Relaxed structures: AgGaTe2

Biaxial strain was applied to AgGaTe2 in the (110) plane. Positive strain is tensile. The atoms and the rest of the lattice relaxed, so that the only stress is the imposed one.

AgGaTe2 (I-42d), -3% biaxial strain in the (110) plane, relaxed in HSE06 (our DFT code):
{"group": "Fdd2", "cell": {"a": 8.752, "b": 9.267, "c": 11.779}, "sites": [["Ag", "8a", 0, 0, 0.2548], ["Ga", "8a", 0, 0, 0.7515], ["Te", "16b", 0.0089, 0.2385, 0.8719]]}

AgGaTe2 (I-42d), -3% biaxial strain in the (110) plane, relaxed in PBEsol (our DFT code):
{"group": "Fdd2", "cell": {"a": 8.602, "b": 9.124, "c": 11.772}, "sites": [["Ag", "8a", 0, 0, 0.2549], ["Ga", "8a", 0, 0, 0.7517], ["Te", "16b", 0.0059, 0.2422, 0.8717]]}

AgGaTe2 (I-42d), -3% biaxial strain in the (110) plane, relaxed in r2SCAN (our DFT code):
{"group": "Fdd2", "cell": {"a": 8.73, "b": 9.257, "c": 11.765}, "sites": [["Ag", "8a", 0, 0, 0.2447], ["Ga", "8a", 0, 0, 0.7487], ["Te", "16b", 0.0082, 0.2609, 0.1283]]}

AgGaTe2 (I-42d), -1.5% biaxial strain in the (110) plane, relaxed in HSE06 (our DFT code):
{"group": "Fdd2", "cell": {"a": 8.887, "b": 9.138, "c": 11.961}, "sites": [["Ag", "8a", 0, 0, 0.2477], ["Ga", "8a", 0, 0, 0.7494], ["Te", "16b", 0.0097, 0.261, 0.1264]]}

AgGaTe2 (I-42d), -1.5% biaxial strain in the (110) plane, relaxed in PBEsol (our DFT code):
{"group": "Fdd2", "cell": {"a": 8.736, "b": 8.991, "c": 11.954}, "sites": [["Ag", "8a", 0, 0, 0.2522], ["Ga", "8a", 0, 0, 0.7509], ["Te", "16b", 0.0065, 0.2428, 0.8735]]}

AgGaTe2 (I-42d), -1.5% biaxial strain in the (110) plane, relaxed in r2SCAN (our DFT code):
{"group": "Fdd2", "cell": {"a": 8.865, "b": 9.123, "c": 11.947}, "sites": [["Ag", "8a", 0, 0, 0.2475], ["Ga", "8a", 0, 0, 0.7494], ["Te", "16b", 0.0089, 0.2603, 0.1265]]}

AgGaTe2 (I-42d), +1.5% biaxial strain in the (110) plane, relaxed in HSE06 (our DFT code):
{"group": "Fdd2", "cell": {"a": 8.917, "b": 9.158, "c": 12.326}, "sites": [["Ag", "8a", 0, 0, 0.002], ["Ga", "8a", 0, 0, 0.5005], ["Te", "16b", 0.01, 0.2386, 0.6238]]}

AgGaTe2 (I-42d), +1.5% biaxial strain in the (110) plane, relaxed in PBEsol (our DFT code):
{"group": "Fdd2", "cell": {"a": 8.757, "b": 9.002, "c": 12.318}, "sites": [["Ag", "8a", 0, 0, 0.0021], ["Ga", "8a", 0, 0, 0.5006], ["Te", "16b", 0.0062, 0.2427, 0.6237]]}

AgGaTe2 (I-42d), +1.5% biaxial strain in the (110) plane, relaxed in r2SCAN (our DFT code):
{"group": "Fdd2", "cell": {"a": 8.888, "b": 9.135, "c": 12.311}, "sites": [["Ag", "8a", 0, 0, 0.9978], ["Ga", "8a", 0, 0, 0.4995], ["Te", "16b", 0.0091, 0.2604, 0.8763]]}

AgGaTe2 (I-42d), +3% biaxial strain in the (110) plane, relaxed in HSE06 (our DFT code):
{"group": "Fdd2", "cell": {"a": 8.823, "b": 9.293, "c": 12.508}, "sites": [["Ag", "8a", 0, 0, 0.0036], ["Ga", "8a", 0, 0, 0.5008], ["Te", "16b", 0.0096, 0.2377, 0.6228]]}

AgGaTe2 (I-42d), +3% biaxial strain in the (110) plane, relaxed in PBEsol (our DFT code):
{"group": "Fdd2", "cell": {"a": 8.656, "b": 9.135, "c": 12.5}, "sites": [["Ag", "8a", 0, 0, 0.9959], ["Ga", "8a", 0, 0, 0.4991], ["Te", "16b", 0.0055, 0.2578, 0.8775]]}

AgGaTe2 (I-42d), +3% biaxial strain in the (110) plane, relaxed in r2SCAN (our DFT code):
{"group": "Fdd2", "cell": {"a": 8.789, "b": 9.27, "c": 12.493}, "sites": [["Ag", "8a", 0, 0, 0.0042], ["Ga", "8a", 0, 0, 0.5006], ["Te", "16b", 0.0084, 0.2387, 0.6226]]}

AgGaTe2 (I-42d), +3% biaxial strain in the (110) plane, relaxed in rev-vdW-DF2 (CP2K):
{"group": "Fdd2", "cell": {"a": 8.866, "b": 9.363, "c": 12.673}, "sites": [["Ag", "8a", 0, 0, 0.0034], ["Ga", "8a", 0, 0, 0.5017], ["Te", "16b", 0.0072, 0.2411, 0.6224]]}

AgGaTe2 (I-42d), +3% biaxial strain in the (110) plane, other dimensions held, relaxed in HSE06 (our DFT code):
{"group": "Fdd2", "cell": {"a": 9.022, "b": 9.293, "c": 12.508}, "sites": [["Ag", "8a", 0, 0, 0.0015], ["Ga", "8a", 0, 0, 0.5007], ["Te", "16b", 0.0109, 0.2377, 0.6239]]}

AgGaTe2 (I-42d), +3% biaxial strain in the (110) plane, other dimensions held, relaxed in PBEsol (our DFT code):
{"group": "Fdd2", "cell": {"a": 8.869, "b": 9.135, "c": 12.5}, "sites": [["Ag", "8a", 0, 0, 0.9983], ["Ga", "8a", 0, 0, 0.4993], ["Te", "16b", 0.0066, 0.2575, 0.8762]]}

AgGaTe2 (I-42d), +3% biaxial strain in the (110) plane, other dimensions held, relaxed in r2SCAN (our DFT code):
{"group": "Fdd2", "cell": {"a": 9.0, "b": 9.27, "c": 12.493}, "sites": [["Ag", "8a", 0, 0, 0.0017], ["Ga", "8a", 0, 0, 0.5006], ["Te", "16b", 0.0098, 0.2389, 0.6238]]}
